Crystal record: Mg2Cd4SeTe5 (Pmm2)

The starting structure is that of CdTe (F-43m), with 1/3 of the Cd replaced by Mg and 1/6 of the Te replaced by Se in one ordered arrangement.

Method
The geometry is from PBEsol (VASP, 450 eV cutoff) under symmetry constraints. Single-point runs followed with the hybrid PBE0@PBE (GPAW) and GLLB-SC (GPAW). Values from the machine-learned potential PET-MAD-S 1.6 follow a separate relaxation.

Computing times, on virtual CPUs of a shared server
Method | k-points | One run
PBEsol (VASP) | 6×6×1 | not given
GLLB-SC (GPAW) | 6×6×1 | 2.8 min on 2 CPUs
PBE0@PBE (GPAW) | 3×3×1 | 86 s on 4 CPUs
PET-MAD-S 1.6 | n/a | under 1 s on 1 CPU
One run is the wall time to compute the 12-atom cell from scratch, at fixed geometry with those k-points, plus any analysis of its bands, orbitals and charges, which differs between methods.

Spin-orbit coupling is left out of the properties listed below, though the crystal holds Te.

Structure
Orthorhombic, Pmm2 (No. 25), with a = 4.540 Å, b = 4.541 Å, c = 19.135 Å
Mg 1a (0, 0, 0.0015), 1a (0, 0, 0.6610)
Se 1b (0, 1/2, 0.4172)
Cd 1d (1/2, 1/2, 0.8312), 1d (1/2, 1/2, 0.4913), 1a (0, 0, 0.3433), 1d (1/2, 1/2, 0.1718)
Te 1b (0, 1/2, 0.7449), 1c (1/2, 0, 0.5773), 1c (1/2, 0, 0.2576), 1b (0, 1/2, 0.0854), 1c (1/2, 0, 0.9176)

Mg has 4 Te at 2.78 Å.

Properties
Property | Method and value
Band gap (eV) | PBEsol gives 1.05, PBE0@PBE gives 2.59, GLLB-SC gives 2.14
Formation energy (eV/atom) | PBEsol gives −0.548, PET-MAD-S 1.6 gives −0.778
Volume per atom (Å³) | PBEsol gives 32.88, PET-MAD-S 1.6 gives 33.59
Bulk modulus (GPa) | PBEsol gives 41, PET-MAD-S 1.6 gives 38
Harmonic-mean electron mass (m_e) | PBEsol gives 0.102, GLLB-SC gives 0.149
Harmonic-mean hole mass (m_e) | PBEsol gives 0.24, GLLB-SC gives 0.32

In PBEsol the gap is direct; the valence edge is mainly Te p.

Stability
At 0 K, PBEsol finds no imaginary vibration at the zone centre.